Relaxed structures: Cu7Zn2

One point defect at a time was put into Cu7Zn2: Cu vacancy (11-fold site); Zn-on-Cu antisite (13-fold site); Cu vacancy (12-fold site). The perfect cell has 27 atoms. Its lattice was held, and the atoms relaxed.

Cu7Zn2 (P-62m), relaxed in PBEsol:
{"group": "P-62m", "cell": {"a": 6.93, "c": 2.556}, "sites": [["Cu", "1a", 0, 0, 0], ["Cu", "3f", 0, 0.3594, 0], ["Cu", "3g", 0, 0.6976, 0.5], ["Zn", "2d", "1/3", "2/3", 0.5]]}

A neutral Cu vacancy (11-fold site) in Cu7Zn2 (P-62m), 27-atom cell, relaxed in r2SCAN:
{"group": "P-62m", "cell": {"a": 6.954, "c": 7.704}, "sites": [["Cu", "2e", 0, 0, 0.3365], ["Cu", "3f", 0, 0.646, 0], ["Cu", "3g", 0, 0.3032, 0.5], ["Cu", "6i", 0, 0.292, 0.1632], ["Cu", "6i", 0, 0.641, 0.3319], ["Zn", "2d", "1/3", "2/3", 0.5], ["Zn", "4h", "1/3", "2/3", 0.1652]]}

A neutral Cu vacancy (11-fold site) in Cu7Zn2 (P-62m), 27-atom cell, relaxed in PBEsol:
{"group": "P-62m", "cell": {"a": 6.93, "c": 7.667}, "sites": [["Cu", "2e", 0, 0, 0.3365], ["Cu", "3f", 0, 0.6464, 0], ["Cu", "3g", 0, 0.3033, 0.5], ["Cu", "6i", 0, 0.292, 0.1632], ["Cu", "6i", 0, 0.6408, 0.332], ["Zn", "2d", "1/3", "2/3", 0.5], ["Zn", "4h", "1/3", "2/3", 0.1653]]}

A neutral Zn-on-Cu antisite (13-fold site) in Cu7Zn2 (P-62m), 27-atom cell, relaxed in r2SCAN:
{"group": "Amm2", "cell": {"a": 7.704, "b": 12.044, "c": 6.954}, "sites": [["Cu", "2a", 0, 0, 0.995], ["Cu", "2b", 0.5, 0, 0.6975], ["Cu", "4c", 0.1677, 0, 0.6959], ["Cu", "4c", 0.3339, 0, 0.9991], ["Cu", "4c", 0.3343, 0, 0.36], ["Cu", "4d", 0, 0.18, 0.8204], ["Cu", "4e", 0.5, 0.151, 0.1512], ["Cu", "8f", 0.1676, 0.1503, 0.1519], ["Cu", "8f", 0.3338, 0.1795, 0.8208], ["Zn", "2a", 0, 0, 0.354], ["Zn", "4e", 0.5, 0.1668, 0.5001], ["Zn", "8f", 0.1688, 0.1691, 0.5023]]}

A neutral Zn-on-Cu antisite (13-fold site) in Cu7Zn2 (P-62m), 27-atom cell, relaxed in PBEsol:
{"group": "Amm2", "cell": {"a": 7.667, "b": 12.003, "c": 6.93}, "sites": [["Cu", "2a", 0, 0, 0.995], ["Cu", "2b", 0.5, 0, 0.6974], ["Cu", "4c", 0.1677, 0, 0.6958], ["Cu", "4c", 0.3339, 0, 0.9992], ["Cu", "4c", 0.3343, 0, 0.36], ["Cu", "4d", 0, 0.18, 0.8204], ["Cu", "4e", 0.5, 0.1511, 0.1512], ["Cu", "8f", 0.1676, 0.1504, 0.1519], ["Cu", "8f", 0.3338, 0.1795, 0.8208], ["Zn", "2a", 0, 0, 0.354], ["Zn", "4e", 0.5, 0.1668, 0.5001], ["Zn", "8f", 0.1688, 0.169, 0.5023]]}

A neutral Cu vacancy (12-fold site) in Cu7Zn2 (P-62m), 27-atom cell, relaxed in r2SCAN:
{"group": "Amm2", "cell": {"a": 7.704, "b": 12.044, "c": 6.954}, "sites": [["Cu", "2b", 0.5, 0, 0.3577], ["Cu", "2b", 0.5, 0, 0.9943], ["Cu", "4c", 0.1599, 0, 0.9897], ["Cu", "4c", 0.1688, 0, 0.3482], ["Cu", "4c", 0.3294, 0, 0.6954], ["Cu", "4d", 0, 0.1555, 0.1542], ["Cu", "4e", 0.5, 0.1812, 0.8184], ["Cu", "8f", 0.1661, 0.1834, 0.8264], ["Cu", "8f", 0.3331, 0.1499, 0.1477], ["Zn", "4d", 0, 0.1482, 0.5208], ["Zn", "8f", 0.3316, 0.1656, 0.5001]]}

A neutral Cu vacancy (12-fold site) in Cu7Zn2 (P-62m), 27-atom cell, relaxed in PBEsol:
{"group": "Amm2", "cell": {"a": 7.667, "b": 12.003, "c": 6.93}, "sites": [["Cu", "2b", 0.5, 0, 0.3574], ["Cu", "2b", 0.5, 0, 0.9934], ["Cu", "4c", 0.1597, 0, 0.9892], ["Cu", "4c", 0.1693, 0, 0.3469], ["Cu", "4c", 0.3284, 0, 0.6945], ["Cu", "4d", 0, 0.156, 0.1547], ["Cu", "4e", 0.5, 0.181, 0.818], ["Cu", "8f", 0.1661, 0.1837, 0.8271], ["Cu", "8f", 0.3331, 0.1499, 0.1476], ["Zn", "4d", 0, 0.146, 0.5234], ["Zn", "8f", 0.3316, 0.1658, 0.4999]]}
